Relaxed structures: YScTa2O8

In YScTa2O8, a fraction x of the Ta atoms was replaced by Nb. Every composition used one cell of 12 atoms with 2 of these sites, and the atoms and the lattice relaxed.

YScTaNbO8 (P2), relaxed in PBEsol (GPAW):
{"group": "P2", "cell": {"a": 4.973, "b": 5.58, "c": 5.146, "beta": 93.73}, "sites": [["Nb", "1a", 0, 0.1923, 0], ["O", "2e", 0.2043, 0.0878, 0.7132], ["O", "2e", 0.2387, 0.9083, 0.2164], ["O", "2e", 0.2577, 0.4029, 0.1438], ["O", "2e", 0.26, 0.6057, 0.6643], ["Sc", "1c", 0.5, 0.7016, 0], ["Ta", "1b", 0, 0.8121, 0.5], ["Y", "1d", 0.5, 0.2846, 0.5]]}

YScNb2O8 (P2), relaxed in PBEsol (GPAW):
{"group": "P2", "cell": {"a": 4.994, "b": 5.332, "c": 5.155, "beta": 95.42}, "sites": [["Nb", "1a", 0, 0.2059, 0], ["Nb", "1b", 0, 0.7927, 0.5], ["O", "2e", 0.2318, 0.0608, 0.7605], ["O", "2e", 0.2449, 0.9311, 0.257], ["O", "2e", 0.2515, 0.4288, 0.1546], ["O", "2e", 0.2544, 0.5835, 0.6704], ["Sc", "1c", 0.5, 0.7336, 0], ["Y", "1d", 0.5, 0.2595, 0.5]]}
